Relaxed structures: BeY3CrS7

In BeY3CrS7, one S atom in 14 (site 2 of 3) was replaced by P, Br or Sb. All runs used one cell of 24 atoms, in which the atoms and the lattice relaxed.

BeY3CrS7 (P63), spin-polarized, not the ground state, relaxed in r2SCAN:
{"group": "P6_3", "cell": {"a": 9.579, "c": 6.048}, "sites": [["Be", "2b", "1/3", "2/3", 0.406], ["Cr", "2a", 0, 0, 0.3227], ["S", "2b", "1/3", "2/3", 0.7553], ["S", "6c", 0.0956, 0.2268, 0.5794], ["S", "6c", 0.1015, 0.58, 0.2713], ["Y", "6c", 0.1538, 0.3953, 0.9923]]}

BeY3CrS7 (P63), spin-polarized, not the ground state, relaxed in PBEsol:
{"group": "P6_3", "cell": {"a": 9.385, "c": 5.976}, "sites": [["Be", "2b", "1/3", "2/3", 0.4063], ["Cr", "2a", 0, 0, 0.3198], ["S", "2b", "1/3", "2/3", 0.7557], ["S", "6c", 0.0962, 0.5725, 0.2756], ["S", "6c", 0.0965, 0.2291, 0.5745], ["Y", "6c", 0.1595, 0.3932, 0.9936]]}

BeY3CrS7 (P63), spin-polarized, not the ground state, relaxed in r2SCAN+rVV10:
{"group": "P6_3", "cell": {"a": 9.515, "c": 6.028}, "sites": [["Be", "2b", "1/3", "2/3", 0.5928], ["Cr", "2a", 0, 0, 0.1802], ["S", "2b", "1/3", "2/3", 0.2441], ["S", "6c", 0.0961, 0.8677, 0.4238], ["S", "6c", 0.0995, 0.5228, 0.7261], ["Y", "6c", 0.156, 0.7614, 0.0068]]}

BeY3CrS7 (P63), spin-polarized, not the ground state, relaxed in HSE06:
{"group": "P6_3", "cell": {"a": 9.575, "c": 6.034}, "sites": [["Be", "2b", "1/3", "2/3", 0.5949], ["Cr", "2a", 0, 0, 0.1754], ["S", "2b", "1/3", "2/3", 0.2452], ["S", "6c", 0.0957, 0.8694, 0.4191], ["S", "6c", 0.1025, 0.5204, 0.73], ["Y", "6c", 0.1526, 0.7567, 0.0081]]}

BeY3CrS7 (P63), spin-polarized, not the ground state, relaxed in HISS:
{"group": "P6_3", "cell": {"a": 9.587, "c": 6.025}, "sites": [["Be", "2b", "1/3", "2/3", 0.4057], ["Cr", "2a", 0, 0, 0.3258], ["S", "2b", "1/3", "2/3", 0.7548], ["S", "6c", 0.0959, 0.2255, 0.5824], ["S", "6c", 0.1037, 0.5845, 0.269], ["Y", "6c", 0.1503, 0.3963, 0.9908]]}

P substituting for S (site 2 of 3) in BeY3CrS7 (P63), 1 in 14, spin-polarized, not the ground state, relaxed in r2SCAN:
24
Lattice="0.0221 -0.0007 6.0564 9.5865 0.0863 0.0351 -4.7184 8.2559 -0.0187" pbc="T T T"
Y -0.35 3.271 0.014
S 7.848 0.874 0.514
S 1.519 1.122 0.498
S 5.035 6.457 0.524
S 4.849 2.822 1.532
S 0.315 7.446 1.632
S 1.602 4.355 1.663
S -1.744 4.819 1.654
Cr 9.539 0.17 2.031
Be 0.061 5.535 2.486
Y 2.696 2.047 2.948
Y 6.469 1.218 2.961
Y 5.317 5.093 2.973
P -0.164 1.898 3.53
S 3.324 7.231 3.529
S -3.008 7.509 3.505
S 6.72 3.444 4.627
S 0.077 5.521 4.598
S 4.507 0.86 4.696
S 3.39 4.007 4.658
Cr 9.551 0.149 5.023
Be 4.874 2.767 5.48
Y 2.263 6.307 6.012
Y -1.703 7.007 5.998

P substituting for S (site 2 of 3) in BeY3CrS7 (P63), 1 in 14, spin-polarized, not the ground state, relaxed in PBEsol:
24
Lattice="0.0062 0.0111 5.877 9.4265 0.0099 0.0097 -4.7047 8.1603 0.0103" pbc="T T T"
Y -0.363 3.181 0.016
S 7.728 0.763 0.416
S 1.514 1.087 0.417
S 4.905 6.333 0.443
S 4.72 2.738 1.518
S 0.255 7.365 1.646
S 1.553 4.264 1.659
S -1.79 4.703 1.655
Cr -0.008 0.067 1.958
Be 0.008 5.444 2.427
Y 6.456 1.279 2.892
Y 2.611 1.924 2.91
Y 5.099 4.965 2.914
P -0.2 1.935 3.318
S 3.206 7.061 3.36
S -2.989 7.381 3.36
S 0.012 5.443 4.494
S 4.47 0.793 4.58
S 6.527 3.465 4.571
S 3.184 3.91 4.575
Cr 0.001 0.043 4.698
Be 4.726 2.725 5.33
Y 2.145 6.247 5.871
Y -1.753 6.888 5.869

P substituting for S (site 2 of 3) in BeY3CrS7 (P63), 1 in 14, spin-polarized, not the ground state, relaxed in r2SCAN+rVV10:
24
Lattice="0.0225 -0.0007 6.0342 9.5273 0.081 0.0359 -4.6934 8.2047 -0.019" pbc="T T T"
Y -0.332 3.246 0.017
S 7.787 0.863 0.491
S 1.522 1.12 0.477
S 5.004 6.401 0.503
S 4.819 2.802 1.533
S 0.29 7.413 1.642
S 1.611 4.333 1.671
S -1.741 4.765 1.663
Cr 9.481 0.166 2.006
Be 0.058 5.498 2.483
Y 2.685 2.004 2.946
Y 6.447 1.225 2.958
Y 5.258 5.061 2.971
P -0.17 1.905 3.495
S 3.294 7.17 3.496
S -2.979 7.461 3.472
S 6.678 3.448 4.629
S 0.076 5.486 4.585
S 4.502 0.835 4.696
S 3.341 3.968 4.657
Cr 9.495 0.146 4.984
Be 4.841 2.748 5.469
Y 2.239 6.288 5.997
Y -1.709 6.945 5.981

Br substituting for S (site 2 of 3) in BeY3CrS7 (P63), 1 in 14, spin-polarized, not the ground state, relaxed in r2SCAN:
24
Lattice="-0.0095 -0.0109 6.0865 9.6967 0.0286 -0.0151 -4.8238 8.3056 -0.0073" pbc="T T T"
Y -0.444 3.325 0.063
S 7.977 0.812 0.502
S 1.547 1.066 0.507
S 5.023 6.302 0.522
S 4.881 2.8 1.519
S 1.575 4.373 1.622
S 0.292 7.472 1.61
S -1.808 4.886 1.663
Cr 4.87 8.224 1.92
Be 0.03 5.566 2.471
Y 2.751 1.999 2.916
Y 6.513 1.203 2.954
Y 5.303 5.055 3.021
Br -0.18 2.19 3.415
S 3.295 7.271 3.521
S -3.11 7.552 3.533
S 3.323 3.964 4.642
S 0.01 5.526 4.604
S 4.534 0.839 4.678
S 6.682 3.433 4.664
Cr 4.864 8.256 5.074
Be 4.852 2.772 5.476
Y 2.221 6.298 6
Y -1.765 7.03 6.006

Br substituting for S (site 2 of 3) in BeY3CrS7 (P63), 1 in 14, spin-polarized, not the ground state, relaxed in PBEsol:
24
Lattice="-0.0087 0.0017 5.9842 9.5114 0.0304 -0.0138 -4.7296 8.1329 0.0092" pbc="T T T"
Y -0.388 3.238 0.089
S 4.956 6.195 0.429
S 7.809 0.795 0.456
S 1.516 1.079 0.457
S 4.795 2.759 1.505
S 1.589 4.295 1.643
S 0.247 7.365 1.628
S -1.8 4.741 1.679
Cr 4.785 8.06 1.879
Be 0.023 5.457 2.455
Y 6.441 1.224 2.922
Y 2.716 1.897 2.878
Y 5.15 4.978 2.988
Br -0.181 2.122 3.386
S 3.238 7.099 3.442
S -3.03 7.399 3.459
S 4.497 0.786 4.634
S 6.572 3.427 4.615
S 3.204 3.872 4.595
S 0.006 5.418 4.553
Cr 4.774 8.105 4.968
Be 4.76 2.724 5.393
Y 2.162 6.24 5.92
Y -1.781 6.868 5.932

Br substituting for S (site 2 of 3) in BeY3CrS7 (P63), 1 in 14, spin-polarized, not the ground state, relaxed in r2SCAN+rVV10:
24
Lattice="-0.0087 -0.0138 6.0622 9.6238 0.0261 -0.014 -4.7895 8.2555 -0.0119" pbc="T T T"
Y -0.421 3.298 0.064
S 7.9 0.803 0.475
S 1.54 1.078 0.48
S 4.998 6.254 0.492
S 4.848 2.781 1.522
S 1.586 4.355 1.632
S 0.266 7.443 1.618
S -1.802 4.834 1.669
Cr 4.832 8.173 1.885
Be 0.028 5.533 2.468
Y 2.736 1.958 2.913
Y 6.486 1.208 2.956
Y 5.24 5.028 3.014
Br -0.194 2.178 3.378
S 3.266 7.203 3.478
S -3.071 7.507 3.489
S 3.27 3.923 4.641
S 0.008 5.488 4.59
S 4.523 0.814 4.68
S 6.635 3.437 4.663
Cr 4.827 8.206 5.023
Be 4.814 2.75 5.466
Y 2.197 6.277 5.981
Y -1.774 6.967 5.988

Br substituting for S (site 2 of 3) in BeY3CrS7 (P63), 1 in 14, spin-polarized, not the ground state, relaxed in HSE06:
24
Lattice="-0.0112 -0.0244 6.0877 9.7017 0.0317 -0.0178 -4.8237 8.2952 -0.0244" pbc="T T T"
Y -0.454 3.322 0.053
S 7.985 0.816 0.523
S 1.549 1.047 0.532
S 5.002 6.294 0.594
S 4.885 2.787 1.508
S 1.569 4.36 1.596
S -1.804 4.893 1.639
S 0.302 7.448 1.581
Cr 4.869 8.227 1.925
Be 0.034 5.55 2.45
Y 6.497 1.179 2.945
Y 2.753 2.011 2.904
Y 5.326 5.032 3.008
Br -0.181 2.194 3.36
S 3.292 7.263 3.504
S -3.112 7.535 3.515
S 3.352 3.969 4.63
S 0.013 5.502 4.586
S 4.514 0.837 4.666
S 6.692 3.399 4.651
Cr 4.865 8.249 5.05
Be 4.86 2.757 5.466
Y 2.228 6.273 5.99
Y -1.756 7.014 5.987

Br substituting for S (site 2 of 3) in BeY3CrS7 (P63), 1 in 14, spin-polarized, not the ground state, relaxed in HISS:
24
Lattice="-0.0111 -0.0227 6.085 9.7364 0.0359 -0.0176 -4.8374 8.3154 -0.0222" pbc="T T T"
Y -0.485 3.334 0.046
S 8.027 0.838 0.555
S 1.558 1.03 0.56
S 4.993 6.32 0.626
S 4.903 2.799 1.502
S 1.553 4.358 1.582
S -1.808 4.929 1.627
S 0.328 7.452 1.565
Cr 4.886 8.251 1.946
Be 0.036 5.563 2.448
Y 6.494 1.16 2.928
Y 2.755 2.058 2.889
Y 5.391 5.035 3.006
Br -0.154 2.199 3.377
S 3.294 7.309 3.521
S -3.134 7.537 3.53
S 4.501 0.859 4.65
S 6.725 3.372 4.641
S 3.398 4.002 4.617
S 0.016 5.515 4.577
Cr 4.88 8.285 5.059
Be 4.881 2.767 5.464
Y 2.249 6.263 5.976
Y -1.734 7.06 5.969

Sb substituting for S (site 2 of 3) in BeY3CrS7 (P63), 1 in 14, spin-polarized, not the ground state, relaxed in r2SCAN:
24
Lattice="0.0174 0.0263 6.0957 9.6814 0.1094 0.0277 -4.7466 8.2966 0.0222" pbc="T T T"
Y -0.366 3.297 0.226
S 7.918 0.837 0.485
S 1.522 1.104 0.512
S 5.102 6.462 0.542
S 4.936 2.865 1.534
S 1.656 4.428 1.719
S -1.753 4.96 1.728
S 0.336 7.494 1.659
Cr 4.875 8.399 2.008
Be 0.094 5.616 2.568
Y 6.488 1.167 2.934
Y 2.802 2.057 2.943
Y 5.393 5.139 3.023
Sb -0.287 2.242 3.469
S 3.397 7.278 3.582
S -3.047 7.583 3.568
S 4.556 0.886 4.726
S 6.783 3.467 4.668
S 3.451 4.036 4.68
S 0.085 5.572 4.697
Cr 9.648 0.148 5.055
Be 4.922 2.801 5.512
Y -1.708 7.095 6.042
Y 2.303 6.367 6.052

Sb substituting for S (site 2 of 3) in BeY3CrS7 (P63), 1 in 14, spin-polarized, not the ground state, relaxed in PBEsol:
24
Lattice="0.0225 0.0262 6.0005 9.5083 0.0946 0.036 -4.6724 8.1274 0.0182" pbc="T T T"
Y -0.344 3.217 0.222
S 7.778 0.824 0.455
S 1.507 1.101 0.462
S 5.008 6.326 0.497
S 4.848 2.805 1.524
S 1.656 4.329 1.724
S -1.758 4.822 1.73
S 0.282 7.372 1.654
Cr 9.464 0.11 1.958
Be 0.081 5.494 2.535
Y 6.413 1.162 2.908
Y 2.771 1.913 2.91
Y 5.239 5.038 2.999
Sb -0.269 2.239 3.377
S 3.337 7.103 3.497
S -2.976 7.411 3.48
S 6.676 3.426 4.629
S 3.329 3.917 4.633
S 0.079 5.443 4.634
S 4.522 0.805 4.695
Cr 9.487 0.162 4.946
Be 4.837 2.731 5.438
Y 2.248 6.279 5.969
Y -1.734 6.916 5.953

Sb substituting for S (site 2 of 3) in BeY3CrS7 (P63), 1 in 14, spin-polarized, not the ground state, relaxed in r2SCAN+rVV10:
24
Lattice="0.0185 0.0222 6.0708 9.6205 0.1078 0.0295 -4.7175 8.2468 0.0158" pbc="T T T"
Y -0.353 3.276 0.222
S 7.859 0.836 0.47
S 1.523 1.106 0.491
S 5.072 6.413 0.515
S 4.909 2.849 1.534
S 1.664 4.407 1.72
S -1.751 4.915 1.728
S 0.312 7.464 1.661
Cr 4.847 8.347 1.982
Be 0.092 5.583 2.559
Y 6.46 1.164 2.931
Y 2.791 2.011 2.934
Y 5.339 5.109 3.016
Sb -0.281 2.242 3.44
S 3.371 7.218 3.545
S -3.014 7.534 3.529
S 4.547 0.859 4.726
S 6.748 3.463 4.662
S 3.407 3.995 4.673
S 0.084 5.533 4.678
Cr 9.589 0.149 5.017
Be 4.893 2.779 5.498
Y 2.284 6.342 6.029
Y -1.714 7.035 6.017
